ScZrAl (I4mm)

The starting structure is a calculated one from the Alexandria database (agm003158794).

Structure relaxed by r2SCAN in our DFT code. Also run on that structure: the hybrid HSE06 (our DFT code) and the hybrid HISS (our DFT code). Relaxed separately: PBEsol (our DFT code).

Computing times, on virtual CPUs of a shared Intel Xeon server
Method | k-points | One run
r2SCAN (our DFT code) | 13×13×13 | 74 s on 1 CPU
r2SCAN (VASP) | 13×13×13 | not given
PBEsol (our DFT code) | 13×13×13 | 61 s on 1 CPU
MVS (VASP) | 13×13×13 | not given
r2SCAN+SOC (our DFT code) | 13×13×13 | 4 min on 2 CPUs
HSE06 (our DFT code) | 12×12×12 | 56 s on 8 CPUs
HISS (our DFT code) | 12×12×12 | 56 s on 8 CPUs
One run is the wall time to compute the 3-atom cell from scratch, at fixed geometry with those k-points, plus any analysis of its bands, orbitals and charges, which differs between methods.

The Fermi velocity is from interpolated bands, which at times puts it 10 to 20% too low. HSE06 tends to make a metal's bands too wide and its moments too large, so a GGA is often nearer to measurement. HISS tends to make a metal's bands too wide and its moments too large, so a GGA is often nearer to measurement. HISS is a doubly range-separated hybrid on PBE, with exact exchange only at middle range. The density of states is a broadened average over interpolated bands, and can be 20% or more from the value at the Fermi level itself.

{"space_group": "I4mm (No. 107)", "abc_angstrom": [3.185, 3.185, 12.398], "angles": [90, 90, 90], "sites": [["Al", "2a", 0, 0, 0.3394], ["Sc", "2a", 0, 0, 0.9998], ["Zr", "2a", 0, 0, 0.6826]]}

At 0 K, PBEsol finds no imaginary vibration at the zone centre.

Formation energy (eV/atom): r2SCAN gives −0.336, PBEsol gives −0.313
Volume per atom (Å³): r2SCAN gives 20.96, PBEsol gives 20.33
Bulk modulus (GPa): PBEsol gives 89
Density of states at E_F (states/eV per atom): r2SCAN gives 0.71, HSE06 gives 0.56, PBEsol gives 0.78, HISS gives 0.55
Shear modulus (GPa): PBEsol gives 47
Debye temperature from elasticity (K): PBEsol gives 393
Highest phonon at Γ (cm⁻¹): PBEsol gives 287
Mean Fermi velocity (10⁵ m/s): r2SCAN gives 3.6, HSE06 gives 4.5, PBEsol gives 3.3, HISS gives 4.6

It has no band gap in r2SCAN, and the states at the Fermi level are mainly Zr d and Sc d. It has none in HSE06 or HISS either. The machine-learned potential PET-MAD-S 1.6 has no result, as it relaxes the parent to another structure.